Relaxed structures from a DFT study of Ga on Ge's site in GeO2 (P42/mnm)

They can include metastable forms and reference structures, such as a clean host or a free molecule. Learned potentials proposed many of the starting structures, and made any amorphous part.

A periodic cell (GaGe31O64, charge -1), relaxed in r2SCAN:
96
Lattice="0 8.8233 -5.7402 8.8233 0 -5.7402 -8.8233 0 -5.7402" pbc="T T T"
O 0.874 7.945 -15.737
O -1.355 7.472 -14.347
O 0.856 3.557 -12.919
O -0.86 5.273 -12.915
Ge -2.207 6.618 -12.919
Ge 2.205 6.618 -12.917
O -3.554 7.964 -12.914
O 0.857 7.965 -12.913
O 5.267 7.968 -12.919
O -1.351 3.068 -11.482
Ge -0.003 4.405 -11.482
O -3.065 5.759 -11.481
O 1.347 5.756 -11.482
O 7.443 7.448 -11.481
O -5.758 7.475 -11.482
O -1.35 7.476 -11.482
O 3.067 7.477 -11.482
Ge -4.419 8.822 -11.482
Ge 2.204 2.206 -10.055
Ge 6.618 6.62 -10.055
O 0.857 7.966 -10.051
O -0.876 0.879 -9.997
Ge -2.191 2.192 -10.04
O -3.551 3.551 -10.048
O 0.856 3.556 -10.044
O 5.27 3.553 -10.045
O -5.273 5.275 -10.048
O -0.86 5.272 -10.049
O 3.552 5.273 -10.045
Ge -6.633 6.634 -10.04
Ge -2.207 6.618 -10.044
Ge 2.205 6.619 -10.046
O -3.554 7.964 -10.049
O 5.267 7.968 -10.044
Ge -0.001 0.001 -8.625
O -3.084 1.359 -8.603
O 1.354 1.353 -8.607
O 5.739 1.359 -8.62
O -5.758 3.067 -8.609
O -1.36 3.086 -8.603
O 3.065 3.067 -8.615
O 7.464 3.086 -8.62
Ge -4.412 4.413 -8.614
Ge -0.001 4.413 -8.612
Ge 4.411 4.413 -8.61
O -7.465 5.739 -8.603
O 1.36 5.739 -8.621
O -3.066 5.758 -8.608
O 5.758 5.758 -8.615
O -5.741 7.466 -8.603
O -1.354 7.472 -8.617
O 3.083 7.466 -8.62
O -5.268 0.859 -7.179
O -0.858 0.86 -7.172
O 3.552 0.861 -7.175
Ge -6.619 2.205 -7.168
Ge -2.206 2.206 -7.177
Ge 2.205 2.207 -7.179
Ge 6.632 2.192 -7.183
O -3.553 3.553 -7.178
O 0.858 3.552 -7.175
O 5.273 3.551 -7.176
O -5.272 5.272 -7.178
O -0.856 5.27 -7.179
O 3.551 5.276 -7.176
Ge -2.205 6.62 -7.168
Ge 2.19 6.634 -7.184
O 0.874 7.945 -7.226
Ge 0 0.001 -5.741
Ge 4.418 0.003 -5.742
O -3.067 1.348 -5.741
O 1.348 1.349 -5.742
O -7.445 1.379 -5.742
O 5.755 1.353 -5.742
O -5.744 3.082 -5.742
O -1.348 3.069 -5.742
O 3.064 3.067 -5.742
Ge -4.412 4.413 -5.742
Ge 0.002 4.419 -5.742
Ge 4.411 4.412 -5.742
O -3.08 5.744 -5.742
O 1.354 5.754 -5.742
O -5.268 0.858 -4.304
O -0.859 0.86 -4.311
O 3.552 0.861 -4.309
Ge -2.206 2.207 -4.306
Ge 2.205 2.207 -4.304
O 0.858 3.552 -4.309
O -0.856 5.27 -4.305
Ge -4.413 0.001 -2.872
Ge -0.001 0.001 -2.858
Ge 4.411 0.001 -2.871
O 1.353 1.354 -2.876
Ge -0.001 4.413 -2.872
O -0.878 0.878 -1.486
Ga 0 0.002 -0.002

A periodic cell (GaGe31O64, charge +1), relaxed in r2SCAN:
96
Lattice="0 8.8233 -5.7402 8.8233 0 -5.7402 -8.8233 0 -5.7402" pbc="T T T"
O 1.076 8.297 -15.859
O 1.311 5.847 -14.41
O -1.29 7.459 -14.391
O 0.875 3.508 -12.923
O -0.834 5.262 -12.927
Ge -2.179 6.631 -12.929
Ge 2.188 6.638 -12.931
O -3.528 7.992 -12.927
O 0.852 8 -12.942
O 5.284 7.957 -12.909
Ga 8.519 8.817 -11.571
O -1.344 3.064 -11.486
Ge 0.003 4.397 -11.482
Ge 4.387 4.416 -11.481
O 5.708 5.731 -11.492
O -3.044 5.769 -11.499
O 1.335 5.753 -11.501
O -5.705 7.463 -11.502
O -1.324 7.469 -11.491
O 3.065 7.463 -11.495
O 1.411 0.721 -10.964
O 0.846 3.478 -10.06
O 5.218 3.539 -10.054
O -3.531 3.573 -10.064
O 3.51 5.237 -10.06
O -5.238 5.256 -10.059
Ge -6.493 6.587 -10.073
Ge -2.183 6.617 -10.056
Ge 2.193 6.616 -10.06
Ge 6.577 6.587 -10.051
O 0.867 7.971 -10.061
O -0.943 0.863 -9.995
Ge -2.229 2.215 -10.04
O -0.847 5.253 -10.048
O -3.531 7.955 -10.045
O 5.271 7.966 -10.046
Ge 2.227 2.16 -9.935
O -5.71 3.092 -8.691
Ge -0.067 0.102 -8.573
O -3.121 1.382 -8.596
O 5.764 1.363 -8.613
O -1.367 3.074 -8.594
O 3.066 3.073 -8.578
O 7.449 3.114 -8.636
Ge -4.374 4.424 -8.621
Ge 0.004 4.394 -8.609
Ge 4.393 4.427 -8.609
O 1.344 5.742 -8.631
O -3.065 5.751 -8.62
O 5.748 5.769 -8.606
O -5.721 7.46 -8.615
O -1.357 7.471 -8.613
O 3.072 7.464 -8.627
Ge 0.005 8.818 -8.623
Ge 4.404 8.817 -8.616
O 1.313 1.393 -8.513
Ge -6.51 2.283 -7.312
O -5.319 0.846 -7.159
O 3.556 0.854 -7.172
Ge -2.231 2.22 -7.166
Ge 6.612 2.237 -7.194
O -3.608 3.533 -7.162
O 0.877 3.585 -7.153
O 5.269 3.567 -7.189
O -5.329 5.219 -7.191
O -0.865 5.262 -7.186
O 3.531 5.278 -7.175
Ge -2.222 6.58 -7.186
Ge 2.161 6.657 -7.193
O 0.835 7.972 -7.215
O -0.908 0.868 -7.138
Ge 2.221 2.224 -7.136
O 5.771 1.344 -5.754
Ge 4.436 4.427 -5.765
Ge -4.388 0.002 -5.728
Ge -0.001 0.006 -5.737
Ge 4.413 0 -5.743
O -3.08 1.359 -5.736
O 1.339 1.357 -5.737
O -5.875 2.936 -5.731
O -1.362 3.079 -5.742
O 3.088 3.071 -5.736
Ge -0.01 4.432 -5.742
O 1.32 5.837 -5.713
O -1.399 7.374 -5.737
O -5.205 0.872 -4.259
O -0.851 0.868 -4.312
O 3.548 0.853 -4.314
Ge -2.208 2.216 -4.309
Ge 2.207 2.205 -4.34
O 0.876 3.576 -4.312
O -0.884 5.26 -4.315
Ge -4.367 0.001 -2.855
O 1.379 1.363 -2.88
Ge -0.011 4.418 -2.894
O -0.845 0.964 -1.535

A periodic cell (GaGe77O156, charge -1), relaxed in r2SCAN:
234
Lattice="0 13.235 2.8701 -13.235 0 2.8701 8.8233 4.4117 11.4803" pbc="T T T"
Ga 0 0 0
O -5.275 0.858 1.436
Ge -2.185 2.186 1.443
O -0.858 5.275 1.435
O -0.875 0.876 1.486
O -7.476 1.349 2.872
O -11.853 1.382 2.87
O -3.084 1.36 2.884
O 1.357 1.355 2.874
O -10.15 3.086 2.87
O -5.758 3.064 2.872
O -1.36 3.085 2.884
Ge -8.82 4.415 2.87
Ge -4.407 4.408 2.87
Ge -0.004 4.413 2.872
O -7.474 5.761 2.87
O -3.063 5.759 2.872
O 1.348 5.76 2.871
O -5.761 7.475 2.87
O -1.349 7.477 2.872
Ge -4.415 8.821 2.87
Ge 0.004 8.83 2.87
O -3.085 10.149 2.871
O -1.382 11.854 2.871
O -9.67 0.861 4.31
Ge -11.028 2.208 4.296
Ge -6.619 2.206 4.307
Ge -2.204 2.204 4.308
Ge 2.207 2.206 4.301
O -12.375 3.565 4.31
O -7.957 3.561 4.308
O -3.555 3.555 4.312
O 0.86 3.558 4.307
O -9.675 5.28 4.307
O -5.271 5.272 4.305
O -0.857 5.277 4.31
Ge -11.03 6.618 4.304
Ge -6.621 6.62 4.306
Ge -2.206 6.62 4.307
Ge 2.204 6.62 4.304
O -7.968 7.968 4.306
O -3.561 7.957 4.309
O 0.857 7.961 4.306
O -9.687 9.687 4.302
O -5.28 9.676 4.307
O -0.86 9.671 4.31
Ge -6.618 11.03 4.305
Ge -2.207 11.028 4.297
O -3.565 12.375 4.311
O 0.875 12.359 4.355
O -10.167 3.069 5.739
O -5.759 3.065 5.743
O -1.347 3.067 5.744
O 3.065 3.065 5.738
Ge -8.825 4.412 5.74
Ge -4.413 4.414 5.742
Ge 0 4.413 5.74
O -7.477 5.761 5.741
O -3.064 5.759 5.743
O 1.348 5.76 5.741
O -10.173 7.478 5.74
O -5.761 7.477 5.741
O -1.348 7.476 5.744
O 3.063 7.476 5.74
Ge -8.834 8.834 5.74
Ge -4.412 8.825 5.74
Ge 0.003 8.823 5.742
O -11.885 10.168 5.74
O -7.478 10.173 5.741
O -3.069 10.166 5.739
O -10.168 11.887 5.739
O -5.76 11.887 5.742
O -1.356 11.879 5.745
Ge -8.83 13.232 5.74
Ge -4.413 13.239 5.742
Ge 0.001 13.235 5.727
O 1.361 10.15 5.753
Ge -6.618 2.207 7.179
Ge -2.206 2.206 7.175
O -7.965 3.555 7.176
O -3.554 3.554 7.175
O 0.859 3.554 7.174
O 5.266 3.552 7.172
O -9.682 5.273 7.175
O -5.272 5.273 7.175
O -0.858 5.271 7.176
O 3.547 5.268 7.171
Ge -6.622 6.621 7.175
Ge -2.206 6.618 7.178
Ge 2.205 6.617 7.175
O -7.97 7.969 7.173
O -3.555 7.965 7.176
O 0.856 7.959 7.179
O -9.687 9.688 7.177
O -5.273 9.683 7.175
O -0.859 9.678 7.178
O 3.555 9.68 7.182
Ge -11.048 11.049 7.181
Ge -6.62 11.032 7.175
Ge -2.206 11.029 7.171
Ge 2.205 11.03 7.177
O -7.961 12.379 7.176
O -3.558 12.375 7.178
O 0.859 12.376 7.183
O -5.276 14.092 7.18
O -0.858 14.093 7.183
O -5.76 3.064 8.611
O -1.345 3.064 8.607
O 3.064 3.063 8.606
Ge -8.824 4.413 8.609
Ge -4.412 4.413 8.613
Ge 0.001 4.412 8.61
Ge 4.412 4.415 8.608
O -7.479 5.761 8.607
O -3.063 5.761 8.61
O 1.348 5.759 8.61
O 5.739 5.772 8.597
O -5.761 7.479 8.607
O -1.346 7.477 8.612
O 3.064 7.475 8.61
Ge -8.829 8.829 8.609
Ge -4.413 8.825 8.609
Ge 0.001 8.823 8.612
Ge 4.418 8.818 8.612
O -7.476 10.172 8.611
O -3.065 10.17 8.608
O 1.35 10.168 8.614
O -10.151 11.875 8.624
O -5.76 11.888 8.611
O -1.348 11.886 8.611
O 3.068 11.886 8.614
Ge -8.823 13.232 8.612
Ge -4.413 13.235 8.611
Ge 0 13.234 8.608
Ge 4.412 13.234 8.612
O -7.475 14.584 8.614
O -3.067 14.583 8.614
O 1.349 14.583 8.61
O -3.554 3.554 10.038
O 0.865 3.555 10.041
O -5.27 5.271 10.038
O -0.854 5.272 10.042
O 3.549 5.268 10.045
Ge -6.616 6.617 10.043
Ge -2.205 6.618 10.049
Ge 2.208 6.615 10.046
Ge 6.637 6.598 10.039
O -7.967 7.967 10.039
O -3.552 7.969 10.042
O 0.861 7.964 10.045
O 5.276 7.959 10.044
O -5.268 9.688 10.041
O -0.856 9.682 10.045
O 3.558 9.678 10.048
Ge -6.617 11.03 10.045
Ge -2.205 11.029 10.043
Ge 2.21 11.026 10.046
O -7.959 12.379 10.049
O -3.554 12.376 10.045
O 0.861 12.374 10.046
O 5.271 12.374 10.046
O -9.677 14.095 10.048
O -5.271 14.093 10.046
O -0.858 14.093 10.045
O 3.553 14.092 10.045
Ge 2.206 15.44 10.042
Ge -4.413 4.412 11.493
Ge 0.001 4.408 11.478
Ge 4.418 4.415 11.481
O -3.056 5.768 11.476
O 1.348 5.76 11.479
O 5.757 5.761 11.481
O -5.772 7.497 11.467
O -1.343 7.481 11.481
O 3.067 7.474 11.48
O 7.474 7.479 11.481
Ge -4.415 8.824 11.478
Ge 0.001 8.822 11.48
Ge 4.422 8.813 11.481
O -7.474 10.171 11.48
O -3.063 10.171 11.477
O 1.35 10.17 11.48
O 5.761 10.169 11.48
O -5.759 11.887 11.48
O -1.347 11.888 11.478
O 3.065 11.886 11.48
Ge -4.412 13.234 11.48
Ge 0.002 13.233 11.479
Ge 4.414 13.235 11.481
O -7.476 14.582 11.483
O -3.064 14.58 11.477
O 1.348 14.582 11.477
O 5.755 14.578 11.482
O -5.287 5.288 12.865
O -0.847 5.272 12.91
Ge -2.204 6.619 12.924
Ge 2.207 6.617 12.916
O -3.551 7.976 12.91
O 0.868 7.971 12.914
O 5.275 7.96 12.919
O -5.268 9.686 12.915
O -0.851 9.69 12.912
O 3.557 9.679 12.915
Ge -6.615 11.027 12.916
Ge -2.206 11.027 12.914
Ge 2.209 11.027 12.914
Ge 6.619 11.029 12.916
O -3.555 12.37 12.911
O 0.86 12.376 12.916
O 5.264 12.367 12.914
O -5.271 14.089 12.913
O -0.856 14.092 12.909
O 3.545 14.086 12.913
O 7.964 14.083 12.91
Ge -6.618 15.44 12.92
Ge -2.207 15.443 12.913
Ge 2.208 15.441 12.914
Ge 6.617 15.44 12.925
O 5.259 16.786 12.91
O -3.063 10.17 14.349
O -5.76 11.888 14.35
O -1.348 11.888 14.348
Ge -4.408 13.234 14.349
O -3.051 14.562 14.336
O 1.347 14.583 14.349
O -5.768 16.291 14.346
O -1.327 16.287 14.336
O 3.065 16.298 14.349
Ge -4.415 8.817 14.351
Ge -0.004 13.239 14.351
O -3.537 16.771 15.735
O -3.554 12.372 15.785
Ge -2.226 15.461 15.778
O 0.863 16.789 15.785

A periodic cell (GaGe31O64, charge -1), relaxed in HSE06:
96
Lattice="0 8.8233 -5.7402 8.8233 0 -5.7402 -8.8233 0 -5.7402" pbc="T T T"
O 0.874 7.948 -15.726
O -1.362 7.464 -14.347
O 0.851 3.562 -12.919
O -0.856 5.267 -12.915
Ge -2.207 6.618 -12.918
Ge 2.205 6.618 -12.916
O -3.559 7.968 -12.915
O 0.854 7.97 -12.91
O 5.261 7.973 -12.919
O -1.354 3.061 -11.482
Ge -0.004 4.406 -11.482
O -3.061 5.763 -11.482
O 1.352 5.761 -11.481
O -5.765 7.472 -11.482
O -1.354 7.471 -11.482
O 3.062 7.472 -11.482
Ge -4.419 8.821 -11.482
Ge 2.206 2.208 -10.057
Ge 6.616 6.618 -10.058
O 0.854 7.97 -10.054
O -0.875 0.877 -9.986
Ge -2.187 2.188 -10.038
O -3.556 3.556 -10.048
O 0.85 3.562 -10.045
O 5.265 3.558 -10.044
O -5.268 5.27 -10.048
O -0.856 5.267 -10.049
O 3.557 5.267 -10.044
Ge -6.637 6.638 -10.038
Ge -2.207 6.618 -10.046
Ge 2.206 6.618 -10.047
O -3.559 7.968 -10.048
O 5.261 7.972 -10.044
Ge -0.001 0.001 -8.623
O -3.077 1.361 -8.601
O 1.361 1.361 -8.607
O 5.746 1.362 -8.623
O -5.762 3.063 -8.61
O -1.362 3.079 -8.601
O 3.061 3.063 -8.614
O 7.462 3.078 -8.623
Ge -4.412 4.413 -8.614
Ge -0.001 4.412 -8.612
Ge 4.411 4.413 -8.609
O -7.463 5.747 -8.601
O 1.36 5.747 -8.623
O -3.061 5.763 -8.61
O 5.762 5.763 -8.614
O -5.747 7.464 -8.601
O -1.362 7.464 -8.616
O 3.076 7.464 -8.622
O -5.262 0.853 -7.179
O -0.855 0.856 -7.17
O 3.557 0.857 -7.175
Ge -6.617 2.208 -7.166
Ge -2.207 2.207 -7.175
Ge 2.206 2.207 -7.178
Ge 6.636 2.188 -7.185
O -3.558 3.558 -7.179
O 0.855 3.558 -7.175
O 5.268 3.555 -7.175
O -5.266 5.268 -7.179
O -0.851 5.264 -7.179
O 3.555 5.27 -7.176
Ge -2.207 6.618 -7.165
Ge 2.186 6.638 -7.185
O 0.873 7.949 -7.237
Ge -0.001 0.001 -5.742
Ge 4.418 0.004 -5.742
O -7.433 1.391 -5.742
O -3.063 1.353 -5.741
O 1.354 1.355 -5.741
O 5.763 1.354 -5.742
O -5.744 3.082 -5.741
O -1.353 3.065 -5.742
O 3.059 3.062 -5.742
Ge -4.412 4.413 -5.742
Ge 0.003 4.42 -5.742
Ge 4.411 4.412 -5.742
O -3.081 5.743 -5.741
O 1.353 5.764 -5.742
O -1.391 7.435 -5.742
O -5.262 0.853 -4.305
O -0.855 0.856 -4.314
O 3.557 0.857 -4.309
Ge -2.207 2.208 -4.308
Ge 2.206 2.208 -4.304
O 0.854 3.558 -4.308
O -0.851 5.263 -4.304
Ge -4.412 0.001 -2.871
Ge -0.001 0.001 -2.861
Ge 4.411 0.001 -2.872
O 1.36 1.361 -2.876
Ge -0.001 4.413 -2.871
O -0.875 0.876 -1.497
Ga 0 0.001 -0.001

A periodic cell (GaGe31O64, net moment 1 μB), relaxed in HSE06:
96
Lattice="0 8.8233 -5.7402 8.8233 0 -5.7402 -8.8233 0 -5.7402" pbc="T T T"
O 0.89 7.933 -15.719
O -1.329 7.473 -14.362
O 0.854 3.561 -12.923
O -0.851 5.269 -12.92
Ge -2.201 6.614 -12.916
Ge 2.197 6.627 -12.918
O -3.552 7.967 -12.913
O 0.837 7.987 -12.914
O 5.263 7.97 -12.923
O -1.348 3.053 -11.485
Ge -0.002 4.406 -11.484
Ge 4.4 4.423 -11.479
O -3.055 5.756 -11.483
O 1.349 5.768 -11.488
O -5.775 7.475 -11.465
O -1.353 7.469 -11.481
O 3.056 7.475 -11.488
Ge 2.211 2.22 -10.059
O -5.232 5.233 -10.05
Ge 6.604 6.613 -10.059
O 0.855 7.968 -10.05
O -0.871 0.872 -9.983
Ge -2.197 2.198 -10.039
O -3.547 3.548 -10.049
O 0.852 3.559 -10.045
O 5.256 3.568 -10.044
O -0.853 5.261 -10.049
O 3.55 5.274 -10.044
Ge -6.521 6.522 -10.046
Ge -2.203 6.611 -10.043
Ge 2.204 6.62 -10.049
O -3.561 7.963 -10.049
O 5.265 7.972 -10.045
Ge -0.07 0.071 -8.552
O 1.351 1.33 -8.621
O -3.072 1.36 -8.598
O 5.741 1.369 -8.627
O -5.753 3.059 -8.609
O -1.359 3.072 -8.598
O 3.052 3.058 -8.613
O 7.455 3.083 -8.627
Ge -4.391 4.392 -8.601
Ge 0.002 4.413 -8.61
Ge 4.403 4.421 -8.612
O -7.47 5.766 -8.625
O -3.059 5.753 -8.609
O 1.358 5.752 -8.618
O 5.766 5.772 -8.613
O -5.765 7.47 -8.625
O -1.359 7.462 -8.616
O 3.071 7.466 -8.618
Ge 4.411 8.822 -8.61
O -5.264 0.847 -7.175
O 3.555 0.852 -7.18
Ge -6.615 2.202 -7.17
Ge -2.225 2.225 -7.168
Ge 2.209 2.202 -7.176
Ge 6.625 2.199 -7.191
O -3.56 3.56 -7.167
O 0.857 3.552 -7.173
O 5.269 3.554 -7.189
O -5.271 5.271 -7.189
O -0.846 5.264 -7.175
O 3.554 5.271 -7.17
Ge -2.202 6.615 -7.171
Ge 2.176 6.647 -7.186
O 0.862 7.961 -7.226
O -0.877 0.878 -7.132
Ga 8.758 0.065 -5.794
Ge 4.434 4.39 -5.759
Ge -4.409 0.006 -5.739
Ge 0.001 0 -5.721
Ge 4.418 0.002 -5.744
O 5.771 1.348 -5.744
O -7.437 1.37 -5.729
O -3.07 1.361 -5.737
O 1.355 1.354 -5.741
O -5.751 3.081 -5.745
O -1.361 3.071 -5.737
O 3.068 3.056 -5.743
Ge -0.005 4.409 -5.739
O -3.08 5.752 -5.745
O 1.35 5.776 -5.725
O -1.37 7.437 -5.729
O -5.266 0.854 -4.305
O -0.856 0.857 -4.311
O 3.562 0.854 -4.309
Ge -2.213 2.213 -4.308
Ge 2.213 2.204 -4.303
O 0.861 3.562 -4.309
O -0.854 5.267 -4.306
Ge -4.402 0.011 -2.876
Ge 0.001 -0.001 -2.871
O 1.362 1.359 -2.876
Ge -0.01 4.402 -2.876
O -0.891 0.892 -1.528

A periodic cell (GaGe31O64, charge +1), relaxed in HSE06:
96
Lattice="0 8.8233 -5.7402 8.8233 0 -5.7402 -8.8233 0 -5.7402" pbc="T T T"
O 1.067 8.315 -15.831
O -1.304 7.465 -14.383
O 0.876 3.511 -12.931
O -0.827 5.254 -12.931
Ge -2.181 6.63 -12.931
Ge 2.183 6.641 -12.933
O -3.545 7.99 -12.926
O 0.84 8.006 -12.939
O 5.277 7.962 -12.914
Ga 8.516 8.814 -11.564
O -1.341 3.054 -11.49
Ge 0.009 4.389 -11.485
Ge 4.408 4.44 -11.48
O 5.72 5.738 -11.491
O -3.035 5.771 -11.5
O 1.338 5.755 -11.503
O -5.716 7.469 -11.495
O -1.333 7.466 -11.494
O 3.056 7.461 -11.497
O 1.38 0.688 -10.909
O 0.843 3.48 -10.054
O 5.213 3.547 -10.059
O -3.533 3.575 -10.064
O -0.841 5.247 -10.052
O 3.518 5.235 -10.064
O -5.22 5.256 -10.063
Ge -6.474 6.567 -10.072
Ge -2.181 6.62 -10.058
Ge 2.19 6.615 -10.064
O 0.861 7.975 -10.063
O -0.959 0.865 -9.973
Ge -2.229 2.214 -10.037
Ge 6.578 6.594 -10.046
O -3.535 7.96 -10.049
O 5.26 7.967 -10.048
Ge 2.222 2.153 -9.933
O -5.708 3.099 -8.693
O -7.49 5.837 -8.669
Ge -0.076 0.115 -8.564
O -3.116 1.384 -8.591
O 5.765 1.371 -8.618
O -1.376 3.075 -8.589
O 3.062 3.064 -8.583
O 7.45 3.102 -8.64
Ge -4.362 4.429 -8.62
Ge 0.003 4.396 -8.61
Ge 4.392 4.424 -8.612
O 1.352 5.745 -8.632
O -3.059 5.75 -8.619
O 5.758 5.77 -8.612
O -5.723 7.45 -8.617
O -1.361 7.461 -8.618
O 3.063 7.46 -8.63
Ge 0.008 8.816 -8.624
Ge 4.403 8.816 -8.617
O 1.32 1.401 -8.504
Ge -6.496 2.3 -7.324
O -5.316 0.85 -7.168
O 3.563 0.851 -7.171
Ge -2.235 2.222 -7.164
Ge 6.617 2.231 -7.196
O -3.611 3.539 -7.159
O 0.865 3.589 -7.153
O 5.272 3.569 -7.193
O -5.312 5.219 -7.188
O -0.859 5.266 -7.182
O 3.548 5.274 -7.179
Ge -2.222 6.583 -7.191
Ge 2.158 6.664 -7.194
O 0.832 7.97 -7.234
O -0.899 0.874 -7.133
Ge 2.219 2.225 -7.137
O 5.773 1.351 -5.754
Ge 4.445 4.422 -5.772
Ge -4.392 0.005 -5.73
Ge 0 0.002 -5.734
Ge 4.412 0.003 -5.745
O -3.079 1.361 -5.736
O 1.347 1.363 -5.735
O -5.903 2.906 -5.735
O -1.373 3.077 -5.74
O 3.078 3.069 -5.738
Ge -0.009 4.431 -5.743
O 1.338 5.835 -5.715
O -1.421 7.379 -5.738
O -5.204 0.866 -4.256
O -0.844 0.859 -4.314
O 3.553 0.853 -4.316
Ge -2.208 2.212 -4.312
Ge 2.206 2.203 -4.343
O 0.868 3.579 -4.316
O -0.871 5.267 -4.317
Ge -4.367 0.003 -2.857
O 1.39 1.381 -2.875
Ge -0.012 4.415 -2.896
O -0.862 0.943 -1.545

A periodic cell (GaGe31O64, charge +1), relaxed in DD-RSH-CAM:
96
Lattice="0 8.8233 -5.7402 8.8233 0 -5.7402 -8.8233 0 -5.7402" pbc="T T T"
O 1.05 8.33 -15.812
O -1.318 7.466 -14.375
O 0.873 3.521 -12.936
O -0.825 5.253 -12.934
Ge -2.184 6.628 -12.927
Ge 2.184 6.64 -12.938
O -3.554 7.989 -12.926
O 0.833 8.007 -12.936
O 5.275 7.964 -12.917
Ga 8.522 8.814 -11.563
O -1.34 3.046 -11.493
Ge 0.008 4.39 -11.488
Ge 4.43 4.46 -11.478
O -3.032 5.768 -11.501
O 1.344 5.76 -11.503
O -5.731 7.471 -11.492
O -1.337 7.466 -11.495
O 3.048 7.458 -11.499
O 1.357 0.674 -10.876
O 0.836 3.484 -10.054
O -3.534 3.575 -10.065
O 5.212 3.552 -10.062
O -0.838 5.244 -10.053
O 3.525 5.236 -10.068
O -5.207 5.253 -10.066
Ge -6.465 6.554 -10.066
Ge -2.183 6.619 -10.065
Ge 2.191 6.614 -10.062
O 0.857 7.978 -10.064
O -0.963 0.864 -9.968
Ge -2.228 2.212 -10.035
Ge 6.582 6.601 -10.043
O -3.54 7.959 -10.049
O 5.254 7.97 -10.048
Ge 2.219 2.147 -9.93
O -5.708 3.103 -8.697
O -7.48 5.831 -8.667
Ge -0.077 0.117 -8.561
O -3.113 1.386 -8.589
O 5.765 1.373 -8.621
O -1.382 3.074 -8.588
O 3.059 3.06 -8.583
O 7.451 3.095 -8.642
Ge -4.358 4.428 -8.618
Ge 0.001 4.396 -8.612
Ge 4.392 4.421 -8.616
O 1.355 5.746 -8.633
O -3.053 5.751 -8.617
O 5.764 5.774 -8.614
O -5.726 7.45 -8.617
O -1.366 7.454 -8.624
O 3.06 7.46 -8.63
Ge 0.004 8.814 -8.626
Ge 4.402 8.819 -8.617
O 1.323 1.406 -8.498
Ge -6.494 2.304 -7.331
O -5.308 0.848 -7.172
O 3.568 0.848 -7.171
Ge -2.236 2.221 -7.165
Ge 6.619 2.228 -7.2
O -3.611 3.542 -7.155
O 0.857 3.593 -7.152
O 5.271 3.57 -7.195
O -5.299 5.218 -7.182
O -0.854 5.267 -7.18
O 3.558 5.268 -7.181
Ge -2.216 6.589 -7.192
Ge 2.158 6.667 -7.199
O 0.83 7.973 -7.238
O -0.894 0.875 -7.132
Ge 2.217 2.227 -7.136
O 5.778 1.355 -5.756
Ge 4.451 4.418 -5.775
O -3.09 5.746 -5.751
Ge -4.393 0.002 -5.731
Ge 0 0.001 -5.734
Ge 4.413 0.005 -5.747
O -3.075 1.361 -5.735
O 1.353 1.366 -5.736
O -5.928 2.882 -5.735
O -1.379 3.074 -5.738
O 3.075 3.068 -5.74
Ge -0.009 4.431 -5.742
O 1.35 5.839 -5.717
O -1.425 7.387 -5.737
O -5.208 0.857 -4.258
O -0.841 0.855 -4.315
O 3.559 0.852 -4.318
Ge -2.209 2.211 -4.311
Ge 2.208 2.204 -4.347
O 0.863 3.583 -4.318
O -0.863 5.271 -4.316
Ge -4.369 0.004 -2.859
O 1.394 1.389 -2.881
Ge -0.013 4.412 -2.895
O -0.865 0.931 -1.546

A periodic cell (GaGe31O64, charge -1), relaxed in DD-RSH-CAM:
96
Lattice="0 8.8233 -5.7402 8.8233 0 -5.7402 -8.8233 0 -5.7402" pbc="T T T"
O 0.872 7.95 -15.721
O -1.366 7.46 -14.347
O 0.848 3.566 -12.919
O -0.853 5.263 -12.915
Ge -2.207 6.618 -12.918
Ge 2.206 6.617 -12.916
O -3.562 7.971 -12.915
O 0.851 7.973 -12.909
O 5.257 7.975 -12.919
O -1.356 3.057 -11.482
Ge -0.005 4.406 -11.482
O -3.058 5.767 -11.482
O 1.355 5.765 -11.481
O -5.769 7.47 -11.482
O -1.358 7.468 -11.482
O 3.058 7.469 -11.482
Ge -4.419 8.82 -11.482
Ge 2.207 2.209 -10.057
Ge 6.615 6.617 -10.058
O 0.851 7.973 -10.055
O -0.873 0.875 -9.981
Ge -2.186 2.187 -10.038
O -3.559 3.559 -10.048
O 0.848 3.566 -10.045
O 5.262 3.562 -10.044
O -5.265 5.267 -10.048
O -0.853 5.263 -10.048
O 3.561 5.264 -10.044
Ge -6.638 6.638 -10.038
Ge -2.207 6.618 -10.046
Ge 2.206 6.618 -10.047
O -3.563 7.971 -10.048
O 5.257 7.975 -10.044
Ge -0.001 0.001 -8.621
O -3.073 1.364 -8.6
O 1.365 1.365 -8.607
O 5.75 1.364 -8.623
O -5.765 3.06 -8.611
O -1.364 3.074 -8.6
O 3.058 3.06 -8.613
O 7.46 3.074 -8.623
Ge -4.412 4.413 -8.614
Ge -0.001 4.412 -8.612
Ge 4.411 4.413 -8.609
O -7.461 5.751 -8.6
O -3.059 5.766 -8.611
O 1.362 5.751 -8.623
O 5.765 5.766 -8.613
O -5.752 7.462 -8.6
O -1.366 7.459 -8.617
O 3.072 7.462 -8.623
O -5.258 0.85 -7.179
O -0.852 0.853 -7.169
O 3.561 0.854 -7.175
Ge -6.616 2.209 -7.167
Ge -2.207 2.207 -7.175
Ge 2.206 2.207 -7.178
Ge 6.637 2.187 -7.186
O -3.561 3.561 -7.179
O 0.852 3.562 -7.175
O 5.264 3.559 -7.175
O -5.263 5.264 -7.179
O -0.848 5.26 -7.179
O 3.558 5.267 -7.176
Ge -2.209 6.616 -7.165
Ge 2.185 6.638 -7.186
O 0.872 7.95 -7.243
Ge -0.001 0.001 -5.742
Ge 4.418 0.005 -5.742
O -7.426 1.398 -5.742
O -3.06 1.356 -5.741
O 1.357 1.358 -5.741
O 5.768 1.356 -5.742
O -5.746 3.08 -5.741
O -1.356 3.061 -5.742
O 3.056 3.058 -5.742
Ge -4.412 4.413 -5.742
Ge 0.003 4.42 -5.742
Ge 4.411 4.412 -5.742
O -3.079 5.745 -5.741
O 1.355 5.768 -5.742
O -1.399 7.428 -5.742
O -5.258 0.85 -4.305
O -0.852 0.853 -4.315
O 3.561 0.854 -4.309
Ge -2.207 2.208 -4.308
Ge 2.206 2.208 -4.305
O 0.852 3.562 -4.308
O -0.848 5.259 -4.304
Ge -4.412 0.001 -2.871
Ge -0.001 0.001 -2.862
Ge 4.411 0.001 -2.872
O 1.364 1.365 -2.876
Ge -0.001 4.413 -2.871
O -0.874 0.874 -1.502
Ga 0 0.001 -0.001
